Relaxed structures: GaAl7P8

One point defect at a time was put into GaAl7P8: Al vacancy (site 2 of 4); Al vacancy (site 3 of 4); P vacancy (next to 3 Al and 1 Ga). The perfect cell has 64 atoms. Its lattice was held, and the atoms relaxed.

GaAl7P8 (P-42m), relaxed in HSE06:
{"group": "P-42m", "cell": {"a": 5.476, "c": 10.949}, "sites": [["Al", "1a", 0, 0, 0], ["Al", "1b", 0.5, 0.5, 0.5], ["Al", "1d", 0.5, 0.5, 0], ["Al", "4m", 0, 0.5, 0.2501], ["Ga", "1c", 0, 0, 0.5], ["P", "4n", 0.2501, 0.2501, 0.125], ["P", "4n", 0.2503, 0.2503, 0.6251]]}

GaAl7P8 (P-42m), relaxed in r2SCAN+D4:
{"group": "P-42m", "cell": {"a": 5.458, "c": 10.921}, "sites": [["Al", "1a", 0, 0, 0], ["Al", "1b", 0.5, 0.5, 0.5], ["Al", "1d", 0.5, 0.5, 0], ["Al", "4m", 0, 0.5, 0.2502], ["Ga", "1c", 0, 0, 0.5], ["P", "4n", 0.25, 0.25, 0.6249], ["P", "4n", 0.2501, 0.2501, 0.1251]]}

A neutral Al vacancy (site 2 of 4) in GaAl7P8 (P-42m), 64-atom cell, spin-polarized, relaxed in HSE06:
63
Lattice="0 -10.9513 0 -10.9513 0 0 -5.4756 5.4756 -10.9489" pbc="T T T"
Al -16.41 -5.462 -10.936
Al -13.703 -2.758 -10.933
Al -13.675 2.758 -10.933
Al -10.968 5.462 -10.936
P -12.332 -4.123 -9.576
P -6.852 -4.105 -9.586
P -15.059 -1.365 -9.583
P -9.591 -1.379 -9.577
P -12.319 1.365 -9.583
P -6.835 1.379 -9.577
P -15.046 4.123 -9.576
P -9.575 4.105 -9.586
Al -8.213 -5.476 -8.213
Al -10.971 -2.759 -8.203
Al -5.47 -2.747 -8.23
Al -13.689 0 -8.212
Al -8.213 0 -8.213
Al -10.957 2.747 -8.23
Al -5.456 2.759 -8.203
P -12.305 -6.855 -6.833
P -6.852 -6.849 -6.844
P -9.575 -4.102 -6.844
P -4.122 -4.097 -6.833
P -12.32 -1.367 -6.846
P -6.84 -1.376 -6.848
P -9.587 1.376 -6.848
P -4.107 1.367 -6.846
Al -2.758 -8.201 -5.486
Ga -10.957 -5.46 -5.484
Ga -5.47 -5.492 -5.484
Al -13.669 -2.751 -5.486
Al -8.209 -2.737 -5.475
Ga -10.953 0.004 -5.476
Ga -5.474 -0.004 -5.476
Al -8.218 2.737 -5.475
P -9.586 -6.843 -4.107
P -4.111 -6.849 -4.096
P -12.315 -4.102 -4.096
P -6.841 -4.108 -4.107
P -9.579 -1.368 -4.108
P -4.099 -1.38 -4.112
P -12.328 1.38 -4.112
P -6.848 1.368 -4.108
Al -10.958 -8.208 -2.742
Al -5.483 -8.219 -2.733
Al -8.213 -5.476 -2.732
Al -2.738 -5.476 -2.738
Al -10.944 -2.732 -2.733
Al -5.469 -2.743 -2.742
Al -8.213 0 -2.738
Al -2.738 0 -2.738
P -9.587 -9.578 -1.38
P -4.117 -9.589 -1.364
P -6.851 -6.857 -1.36
P -1.372 -6.842 -1.366
P -9.576 -4.094 -1.36
P -4.104 -4.109 -1.366
P -6.84 -1.373 -1.38
P -1.359 -1.363 -1.364
Al -2.746 -8.214 -0.002
Al -10.95 -5.469 0
Al -5.477 -5.482 0
Al -2.73 -2.737 -0.002

A neutral Al vacancy (site 2 of 4) in GaAl7P8 (P-42m), 64-atom cell, spin-polarized, relaxed in PBEsol:
63
Lattice="0 -10.9349 0 -10.9349 0 0 -5.4674 5.4674 -10.934" pbc="T T T"
Al -16.37 -5.462 -10.903
Al -10.967 -5.473 -10.903
Al -13.673 -2.769 -10.901
Al -16.398 0.003 -10.932
Al -10.939 -0.003 -10.932
Al -13.664 2.769 -10.901
P -6.838 -4.099 -9.568
P -15.035 -1.368 -9.566
P -9.581 -1.381 -9.562
P -12.302 1.368 -9.566
P -6.821 1.381 -9.562
P -9.564 4.099 -9.568
P -12.359 -4.16 -9.515
P -14.978 4.16 -9.515
Al -8.201 -5.467 -8.198
Al -10.969 -2.769 -8.197
Al -5.44 -2.764 -8.203
Al -13.669 0 -8.198
Al -8.201 0 -8.199
Al -10.962 2.764 -8.203
Al -5.433 2.769 -8.197
P -12.343 -6.782 -6.874
P -4.06 -4.152 -6.874
P -6.834 -6.834 -6.831
P -9.568 -4.101 -6.831
P -12.299 -1.366 -6.833
P -6.82 -1.377 -6.834
P -9.582 1.377 -6.834
P -4.103 1.366 -6.833
Al -13.677 -8.169 -5.497
Al -8.204 -8.199 -5.469
Ga -10.962 -5.464 -5.496
Ga -5.441 -5.471 -5.496
Al -13.66 -2.766 -5.497
Al -8.198 -2.736 -5.469
Ga -10.939 0.003 -5.47
Ga -5.463 -0.003 -5.47
P -9.581 -6.827 -4.11
P -4.108 -6.834 -4.098
P -12.295 -4.1 -4.098
P -6.821 -4.108 -4.11
P -9.568 -1.362 -4.107
P -4.094 -1.381 -4.116
P -12.308 1.381 -4.116
P -6.835 1.362 -4.107
Al -10.941 -8.197 -2.739
Al -5.473 -8.206 -2.734
Al -8.201 -5.467 -2.732
Al -2.734 -5.467 -2.739
Al -10.929 -2.729 -2.734
Al -5.461 -2.738 -2.739
Al -8.201 0 -2.734
Al -2.734 0 -2.738
P -9.571 -9.563 -1.375
P -4.116 -9.577 -1.36
P -6.843 -6.852 -1.356
P -1.371 -6.832 -1.365
P -9.559 -4.083 -1.356
P -4.096 -4.102 -1.365
P -6.832 -1.371 -1.375
P -1.352 -1.358 -1.36
Al -2.74 -8.205 0
Al -2.728 -2.73 0

A neutral Al vacancy (site 2 of 4) in GaAl7P8 (P-42m), 64-atom cell, spin-polarized, relaxed in r2SCAN:
63
Lattice="0 -10.9511 0 -10.9511 0 0 -5.4755 5.4755 -10.9534" pbc="T T T"
Al -16.409 -5.463 -10.939
Al -13.701 -2.758 -10.936
Al -13.677 2.758 -10.936
Al -10.969 5.463 -10.939
P -12.327 -4.117 -9.581
P -6.852 -4.105 -9.588
P -15.059 -1.366 -9.585
P -9.59 -1.378 -9.581
P -12.319 1.366 -9.585
P -6.837 1.378 -9.581
P -15.05 4.117 -9.581
P -9.574 4.105 -9.588
Al -8.213 -5.476 -8.213
Al -10.97 -2.759 -8.205
Al -5.466 -2.752 -8.229
Al -13.689 0 -8.212
Al -8.213 0 -8.214
Al -10.961 2.752 -8.229
Al -5.456 2.759 -8.205
P -12.307 -6.849 -6.835
P -6.849 -6.847 -6.844
P -9.577 -4.104 -6.844
P -4.12 -4.103 -6.835
P -12.317 -1.366 -6.845
P -6.838 -1.375 -6.847
P -9.589 1.375 -6.847
P -4.109 1.366 -6.845
Al -2.756 -8.197 -5.491
Ga -10.96 -5.463 -5.489
Ga -5.466 -5.489 -5.489
Al -13.67 -2.754 -5.491
Al -8.21 -2.738 -5.477
Ga -10.953 0.004 -5.478
Ga -5.474 -0.004 -5.478
Al -8.217 2.738 -5.477
P -9.587 -6.841 -4.11
P -4.114 -6.846 -4.1
P -12.313 -4.105 -4.1
P -6.839 -4.11 -4.11
P -9.58 -1.365 -4.111
P -4.101 -1.379 -4.117
P -12.326 1.379 -4.117
P -6.846 1.365 -4.111
Al -10.957 -8.208 -2.744
Al -5.482 -8.219 -2.737
Al -8.213 -5.476 -2.736
Al -2.738 -5.476 -2.741
Al -10.944 -2.732 -2.737
Al -5.469 -2.743 -2.744
Al -8.213 0 -2.74
Al -2.738 0 -2.743
P -9.586 -9.577 -1.38
P -4.116 -9.588 -1.367
P -6.851 -6.856 -1.363
P -1.372 -6.843 -1.368
P -9.576 -4.095 -1.363
P -4.103 -4.109 -1.368
P -6.84 -1.374 -1.38
P -1.36 -1.363 -1.367
Al -2.745 -8.215 -0.002
Al -10.949 -5.47 0
Al -5.477 -5.481 0
Al -2.731 -2.736 -0.002

A neutral Al vacancy (site 2 of 4) in GaAl7P8 (P-42m), 64-atom cell, spin-polarized, relaxed in r2SCAN+D4:
63
Lattice="0 -10.9165 0 -10.9165 0 0 -5.4583 5.4583 -10.9211" pbc="T T T"
Al -16.354 -5.445 -10.903
Al -13.658 -2.755 -10.9
Al -13.633 2.755 -10.9
Al -10.937 5.445 -10.903
P -6.831 -4.091 -9.56
P -15.011 -1.362 -9.556
P -9.562 -1.376 -9.551
P -12.28 1.362 -9.556
P -6.812 1.376 -9.551
P -9.544 4.091 -9.56
P -12.303 -4.121 -9.539
P -14.989 4.121 -9.539
Al -8.187 -5.458 -8.19
Al -10.94 -2.755 -8.18
Al -5.445 -2.746 -8.203
Al -13.646 0 -8.189
Al -8.187 0 -8.19
Al -10.929 2.746 -8.203
Al -5.434 2.755 -8.18
P -12.28 -6.813 -6.828
P -6.828 -6.825 -6.823
P -9.547 -4.092 -6.823
P -4.095 -4.104 -6.828
P -12.279 -1.362 -6.825
P -6.814 -1.372 -6.827
P -9.561 1.372 -6.827
P -4.095 1.362 -6.825
Al -2.747 -8.166 -5.479
Ga -5.446 -5.471 -5.476
Ga -10.929 -5.446 -5.476
Al -13.628 -2.75 -5.479
Al -8.183 -2.729 -5.461
Ga -10.919 0.004 -5.462
Ga -5.456 -0.004 -5.462
Al -8.192 2.729 -5.461
P -9.559 -6.818 -4.099
P -4.101 -6.825 -4.088
P -12.274 -4.092 -4.088
P -6.816 -4.098 -4.099
P -9.551 -1.361 -4.101
P -4.087 -1.377 -4.107
P -12.288 1.377 -4.107
P -6.824 1.361 -4.101
Al -10.924 -8.182 -2.736
Al -5.465 -8.193 -2.729
Al -8.187 -5.458 -2.727
Al -2.729 -5.458 -2.734
Al -10.909 -2.723 -2.729
Al -5.451 -2.735 -2.736
Al -8.187 0 -2.733
Al -2.729 0 -2.735
P -4.105 -9.559 -1.362
P -9.556 -9.547 -1.377
P -6.831 -6.837 -1.356
P -1.368 -6.82 -1.363
P -9.544 -4.079 -1.356
P -4.09 -4.096 -1.363
P -6.819 -1.37 -1.377
P -1.353 -1.358 -1.362
Al -2.737 -8.189 -0.002
Al -10.914 -5.453 0.001
Al -5.46 -5.464 0.001
Al -2.721 -2.728 -0.002

A neutral Al vacancy (site 3 of 4) in GaAl7P8 (P-42m), 64-atom cell, spin-polarized, relaxed in HSE06:
{"group": "I-42m", "cell": {"a": 10.951, "c": 21.898}, "sites": [["Al", "2b", 0, 0, 0.5], ["Al", "4c", 0, 0.5, 0], ["Al", "4d", 0, 0.5, 0.25], ["Al", "4e", 0, 0, 0.25], ["Al", "8i", 0.2489, 0.2489, 0.0006], ["Al", "16j", 0.0006, 0.2501, 0.3749], ["Al", "16j", 0.0015, 0.2488, 0.1244], ["Ga", "8i", 0.2495, 0.2495, 0.7502], ["P", "8i", 0.1246, 0.1246, 0.6873], ["P", "8i", 0.1252, 0.1252, 0.9373], ["P", "8i", 0.1252, 0.1252, 0.1878], ["P", "8i", 0.1256, 0.1256, 0.4376], ["P", "16j", 0.1243, 0.3742, 0.8128], ["P", "16j", 0.1244, 0.3748, 0.5626]]}

A neutral Al vacancy (site 3 of 4) in GaAl7P8 (P-42m), 64-atom cell, spin-polarized, relaxed in PBEsol:
{"group": "I-42m", "cell": {"a": 10.935, "c": 21.868}, "sites": [["Al", "2b", 0, 0, 0.5], ["Al", "4c", 0, 0.5, 0], ["Al", "4d", 0, 0.5, 0.25], ["Al", "4e", 0, 0, 0.2499], ["Al", "8i", 0.2471, 0.2471, 0.0001], ["Al", "16j", 0.0004, 0.2503, 0.3749], ["Al", "16j", 0.0005, 0.2471, 0.1237], ["Ga", "8i", 0.2496, 0.2496, 0.7501], ["P", "8i", 0.1203, 0.1203, 0.9396], ["P", "8i", 0.1249, 0.1249, 0.6874], ["P", "8i", 0.1254, 0.1254, 0.1878], ["P", "8i", 0.1261, 0.1261, 0.4375], ["P", "16j", 0.1244, 0.3734, 0.8128], ["P", "16j", 0.1248, 0.375, 0.5626]]}

A neutral Al vacancy (site 3 of 4) in GaAl7P8 (P-42m), 64-atom cell, spin-polarized, relaxed in r2SCAN:
{"group": "I-42m", "cell": {"a": 10.951, "c": 21.907}, "sites": [["Al", "2b", 0, 0, 0.5], ["Al", "4c", 0, 0.5, 0], ["Al", "4d", 0, 0.5, 0.25], ["Al", "4e", 0, 0, 0.2499], ["Al", "8i", 0.2487, 0.2487, 0.0006], ["Al", "16j", 0.0005, 0.2501, 0.3749], ["Al", "16j", 0.0013, 0.2486, 0.1244], ["Ga", "8i", 0.2495, 0.2495, 0.7501], ["P", "8i", 0.1248, 0.1248, 0.6874], ["P", "8i", 0.1253, 0.1253, 0.9373], ["P", "8i", 0.1254, 0.1254, 0.1879], ["P", "8i", 0.1255, 0.1255, 0.4375], ["P", "16j", 0.1244, 0.3748, 0.5627], ["P", "16j", 0.1245, 0.374, 0.8127]]}

A neutral Al vacancy (site 3 of 4) in GaAl7P8 (P-42m), 64-atom cell, spin-polarized, relaxed in r2SCAN+D4:
{"group": "I-42m", "cell": {"a": 10.917, "c": 21.842}, "sites": [["Al", "2b", 0, 0, 0.5], ["Al", "4c", 0, 0.5, 0], ["Al", "4d", 0, 0.5, 0.25], ["Al", "4e", 0, 0, 0.25], ["Al", "8i", 0.2483, 0.2483, 0.0005], ["Al", "16j", 0.0005, 0.2501, 0.3749], ["Al", "16j", 0.0013, 0.2483, 0.1243], ["Ga", "8i", 0.2495, 0.2495, 0.7501], ["P", "8i", 0.124, 0.124, 0.9378], ["P", "8i", 0.1248, 0.1248, 0.6874], ["P", "8i", 0.1254, 0.1254, 0.1879], ["P", "8i", 0.1257, 0.1257, 0.4375], ["P", "16j", 0.1244, 0.3739, 0.8128], ["P", "16j", 0.1244, 0.3748, 0.5627]]}

A neutral P vacancy (next to 3 Al and 1 Ga) in GaAl7P8 (P-42m), 64-atom cell, spin-polarized, relaxed in HSE06:
63
Lattice="0 -10.9513 0 -10.9513 0 0 -5.4756 5.4756 -10.9489" pbc="T T T"
Al -10.945 -5.469 -10.947
Al -5.483 -5.476 -10.939
Al -13.706 -2.695 -10.924
Al -8.218 -2.743 -10.941
Al -10.952 -0.007 -10.939
Al -5.477 -0.002 -10.946
Al -8.17 2.721 -10.924
P -12.322 -4.085 -9.585
P -6.837 -4.1 -9.566
P -9.576 -1.361 -9.566
P -12.32 1.39 -9.579
P -15.037 4.107 -9.579
P -9.56 4.105 -9.585
P -15.059 -1.295 -9.511
P -6.77 1.368 -9.511
Al -13.681 -5.46 -8.22
Al -8.179 -5.501 -8.203
Al -10.977 -2.704 -8.203
Al -5.481 -2.719 -8.189
Al -8.195 -0.005 -8.189
Al -10.936 2.746 -8.22
Al -13.768 0.194 -8.135
Al -5.282 2.659 -8.135
P -12.338 -6.862 -6.867
P -6.775 -6.914 -6.848
P -9.59 -4.114 -6.848
P -4.105 -4.105 -6.844
P -6.845 -1.369 -6.818
P -12.39 -1.299 -6.848
P -9.58 1.37 -6.844
Al -2.837 2.639 -5.67
Ga -10.965 -5.489 -5.477
Ga -5.476 -5.484 -5.475
Al -8.217 -2.741 -5.465
Al -2.753 -2.724 -5.47
Ga -10.959 0 -5.475
Ga -5.414 0.062 -5.513
Al -8.2 2.722 -5.47
P -4.109 -6.923 -4.178
P -12.398 1.366 -4.178
P -9.587 -6.857 -4.116
P -12.333 -4.111 -4.116
P -6.845 -4.116 -4.098
P -9.592 -1.369 -4.098
P -4.119 -1.382 -4.094
P -6.858 1.357 -4.094
Al -10.995 -8.221 -2.778
Al -2.746 -5.519 -2.778
Al -5.49 -8.228 -2.746
Al -8.223 -5.483 -2.74
Al -5.467 -2.75 -2.725
Al -10.959 -2.747 -2.74
Al -8.226 0.009 -2.725
Al -2.752 -0.015 -2.746
P -9.61 -9.558 -1.36
P -4.104 -9.58 -1.371
P -1.376 -6.851 -1.373
P -6.846 -6.841 -1.368
P -9.583 -4.107 -1.369
P -4.082 -4.134 -1.36
P -6.838 -1.362 -1.372
P -1.365 -1.37 -1.368
Al -8.203 -2.727 -0.013

A neutral P vacancy (next to 3 Al and 1 Ga) in GaAl7P8 (P-42m), 64-atom cell, spin-polarized, relaxed in PBEsol:
63
Lattice="0 -10.9349 0 -10.9349 0 0 -5.4674 5.4674 -10.934" pbc="T T T"
Al -10.928 -5.461 -10.931
Al -13.687 -2.689 -10.906
Al -8.207 -2.74 -10.926
Al -10.941 -0.005 -10.921
Al -5.471 -0.003 -10.93
Al -8.156 2.716 -10.906
Al -5.472 5.461 -10.921
P -12.306 -4.08 -9.57
P -6.827 -4.096 -9.553
P -9.563 -1.36 -9.553
P -12.314 1.384 -9.554
P -15.019 4.089 -9.554
P -9.547 4.097 -9.57
P -15.035 -1.291 -9.492
P -6.758 1.367 -9.492
Al -13.662 -5.456 -8.205
Al -8.165 -5.497 -8.189
Al -10.964 -2.697 -8.189
Al -5.473 -2.717 -8.178
Al -8.184 -0.006 -8.178
Al -10.923 2.74 -8.205
Al -13.777 0.207 -8.098
Al -5.26 2.625 -8.098
P -12.322 -6.854 -6.848
P -6.756 -6.907 -6.838
P -9.578 -4.111 -6.835
P -4.103 -4.102 -6.831
P -6.825 -1.357 -6.806
P -12.374 -1.289 -6.838
P -9.569 1.365 -6.831
Al -2.846 2.621 -5.666
Ga -10.95 -5.482 -5.468
Ga -5.468 -5.477 -5.468
Al -8.201 -2.733 -5.459
Al -2.748 -2.719 -5.464
Ga -10.944 -0.001 -5.468
Ga -5.376 0.091 -5.547
Al -8.187 2.72 -5.464
P -4.104 -6.911 -4.177
P -12.378 1.363 -4.177
P -9.575 -6.845 -4.113
P -12.312 -4.107 -4.113
P -6.83 -4.111 -4.097
P -9.579 -1.363 -4.097
P -4.117 -1.363 -4.107
P -6.83 1.351 -4.107
Al -10.979 -8.21 -2.776
Al -2.743 -5.512 -2.776
Al -5.482 -8.214 -2.745
Al -8.211 -5.473 -2.739
Al -10.94 -2.743 -2.739
Al -5.456 -2.739 -2.73
Al -8.206 0.012 -2.73
Al -2.746 -0.015 -2.745
P -4.098 -9.566 -1.372
P -9.592 -9.545 -1.36
P -6.837 -6.831 -1.368
P -1.375 -6.842 -1.371
P -9.568 -4.101 -1.366
P -4.077 -4.125 -1.36
P -6.828 -1.36 -1.373
P -1.364 -1.37 -1.368
Al -8.191 -2.723 -0.01

A neutral P vacancy (next to 3 Al and 1 Ga) in GaAl7P8 (P-42m), 64-atom cell, spin-polarized, relaxed in r2SCAN:
63
Lattice="0 -10.9511 0 -10.9511 0 0 -5.4755 5.4755 -10.9534" pbc="T T T"
Al -10.945 -5.47 -10.951
Al -5.478 -0.002 -10.951
Al -5.482 -5.477 -10.944
Al -13.704 -2.698 -10.93
Al -8.218 -2.743 -10.945
Al -10.952 -0.007 -10.944
Al -8.173 2.722 -10.93
P -12.322 -4.086 -9.587
P -6.838 -4.101 -9.57
P -9.577 -1.362 -9.57
P -12.322 1.389 -9.582
P -15.037 4.105 -9.582
P -9.562 4.104 -9.587
P -15.06 -1.3 -9.518
P -6.776 1.367 -9.518
Al -13.682 -5.461 -8.22
Al -8.181 -5.5 -8.205
Al -10.976 -2.706 -8.205
Al -5.482 -2.721 -8.191
Al -8.196 -0.007 -8.191
Al -10.937 2.745 -8.22
Al -13.766 0.182 -8.141
Al -5.293 2.661 -8.141
P -12.336 -6.86 -6.865
P -6.777 -6.909 -6.848
P -9.59 -4.114 -6.848
P -4.107 -4.106 -6.844
P -6.841 -1.365 -6.819
P -12.385 -1.302 -6.848
P -9.582 1.368 -6.844
Al -2.831 2.645 -5.657
Ga -10.964 -5.488 -5.479
Ga -5.477 -5.483 -5.477
Al -8.214 -2.739 -5.469
Al -2.753 -2.725 -5.471
Ga -10.959 -0.001 -5.477
Ga -5.405 0.071 -5.525
Al -8.201 2.722 -5.471
P -4.112 -6.916 -4.176
P -12.392 1.364 -4.176
P -9.588 -6.855 -4.119
P -12.33 -4.113 -4.119
P -6.843 -4.117 -4.102
P -9.592 -1.368 -4.102
P -4.12 -1.377 -4.101
P -6.853 1.356 -4.101
Al -10.992 -8.22 -2.777
Al -2.745 -5.516 -2.777
Al -5.491 -8.228 -2.748
Al -8.222 -5.482 -2.743
Al -10.958 -2.747 -2.743
Al -5.467 -2.747 -2.731
Al -8.223 0.009 -2.731
Al -2.752 -0.015 -2.748
P -9.607 -9.56 -1.363
P -4.105 -9.58 -1.372
P -1.376 -6.852 -1.374
P -6.846 -6.841 -1.369
P -9.583 -4.107 -1.37
P -4.084 -4.132 -1.363
P -6.838 -1.363 -1.374
P -1.366 -1.371 -1.369
Al -8.203 -2.728 -0.013

A neutral P vacancy (next to 3 Al and 1 Ga) in GaAl7P8 (P-42m), 64-atom cell, spin-polarized, relaxed in r2SCAN+D4:
63
Lattice="0 -10.9165 0 -10.9165 0 0 -5.4583 5.4583 -10.9211" pbc="T T T"
Al -10.91 -5.452 -10.918
Al -5.464 -5.461 -10.91
Al -13.662 -2.687 -10.896
Al -8.192 -2.734 -10.912
Al -10.919 -0.006 -10.91
Al -5.461 -0.003 -10.919
Al -8.145 2.713 -10.896
P -12.284 -4.072 -9.559
P -12.285 1.384 -9.551
P -14.99 4.09 -9.551
P -9.531 4.091 -9.559
P -6.815 -4.088 -9.541
P -9.546 -1.357 -9.541
P -15.011 -1.292 -9.485
P -6.75 1.364 -9.485
Al -8.153 -5.484 -8.18
Al -13.638 -5.444 -8.197
Al -10.943 -2.695 -8.18
Al -5.464 -2.711 -8.166
Al -8.169 -0.006 -8.166
Al -10.902 2.737 -8.197
Al -13.733 0.194 -8.106
Al -5.264 2.642 -8.106
P -6.752 -6.891 -6.829
P -12.299 -6.841 -6.844
P -9.56 -4.102 -6.828
P -4.094 -4.094 -6.824
P -6.817 -1.359 -6.797
P -12.349 -1.293 -6.829
P -9.552 1.364 -6.824
Al -2.833 2.625 -5.654
Ga -10.93 -5.472 -5.463
Ga -5.459 -5.466 -5.46
Al -8.188 -2.73 -5.452
Al -2.745 -2.716 -5.456
Ga -10.925 -0.001 -5.46
Ga -5.383 0.076 -5.514
Al -8.174 2.714 -5.456
P -4.098 -6.898 -4.168
P -12.357 1.36 -4.168
P -9.558 -6.834 -4.108
P -12.292 -4.1 -4.108
P -6.821 -4.104 -4.09
P -9.563 -1.363 -4.09
P -4.108 -1.371 -4.091
P -6.829 1.35 -4.091
Al -10.96 -8.196 -2.772
Al -2.737 -5.501 -2.772
Al -5.473 -8.201 -2.74
Al -8.197 -5.465 -2.735
Al -10.924 -2.739 -2.735
Al -5.449 -2.738 -2.723
Al -8.197 0.009 -2.723
Al -2.743 -0.015 -2.74
P -9.577 -9.528 -1.359
P -4.091 -9.55 -1.368
P -6.825 -6.819 -1.366
P -1.372 -6.83 -1.37
P -9.553 -4.094 -1.366
P -4.07 -4.119 -1.359
P -6.816 -1.358 -1.37
P -1.361 -1.366 -1.366
Al -8.177 -2.719 -0.013
